Computed properties of LuB3O6 (C2)

LuB3O6 was built from BiB3O6 (C2) by replacing Bi by La, then replacing La by Lu.

The geometry is from PBE (our DFT code, 420 eV cutoff) under symmetry constraints. Single-point runs followed with the hybrid HSE06 (our DFT code) and r2SCAN (VASP). Values from the machine-learned potential MACE-MPA-0 follow a separate relaxation.

Computing times, on virtual CPUs of a shared Intel Xeon (Granite Rapids) server
Method | k-points | One run
PBE (our DFT code) | 7×7×5 | 1.8 min on 1 CPU
r2SCAN (VASP) | 7×7×5 | not given
HSE06 (our DFT code) | 4×4×3 | 4 min on 1 CPU
MACE-MPA-0 | n/a | under 1 s on 1 CPU
One run is the wall time to compute the 10-atom cell from scratch, at fixed geometry with those k-points, plus any analysis of its bands, orbitals and charges, which differs between methods.

The cell's proportions changed by 34% as it relaxed.

data_LuB3O6
_symmetry_space_group_name_H-M 'C2'
_symmetry_Int_Tables_number 5
_cell_length_a 6.201
_cell_length_b 6.045
_cell_length_c 6.76
_cell_angle_alpha 90
_cell_angle_beta 94.33
_cell_angle_gamma 90
loop_
_atom_site_label
_atom_site_fract_x
_atom_site_fract_y
_atom_site_fract_z
B1 0 0.7609 0.5
B2 0.2195 0.0633 0.6983
O1 0.3162 0.1247 0.5366
O2 0.2471 0.635 0.106
O3 0.4425 0.4 0.321
Lu1 0 0.8781 0

Lu has 6 O at 2.20 to 2.36 Å.

Property | Method and value
Band gap (eV) | PBE gives 5.11, HSE06 gives 6.69, r2SCAN gives 5.54
Formation energy (eV/atom) | PBE gives −2.714, MACE-MPA-0 gives −2.931
Volume per atom (Å³) | PBE gives 12.63, MACE-MPA-0 gives 12.56
Bulk modulus (GPa) | PBE gives 72, MACE-MPA-0 gives 88
Harmonic-mean electron mass (m_e) | PBE gives 0.612
Harmonic-mean hole mass (m_e) | PBE gives 2.54

In PBE the gap is indirect; the valence edge is mainly O p; the conduction edge is mainly Lu s and O s. Local-orbital vdW-DF2 in the program SIESTA has no result, as its relaxation didn't settle in 14 steps.

At 0 K, PBE finds no imaginary vibration at the zone centre.